Relaxed structures: PtCoGa

In PtCoGa, every Ga atom was replaced by Al or Sn. Each began in the structure of PtCoGa, and the atoms and the lattice relaxed within its symmetry.

PtCoSn (C2/m), held on the lattice of PtCoGa, spin-polarized, relaxed in PBEsol:
{"group": "C2/m", "cell": {"a": 8.161, "b": 3.781, "c": 5.224, "beta": 103.09}, "sites": [["Co", "2a", 0, 0, 0], ["Co", "2c", 0, 0, 0.5], ["Pt", "4i", 0.1758, 0.5, 0.8178], ["Sn", "4i", 0.1439, 0.5, 0.3088]]}
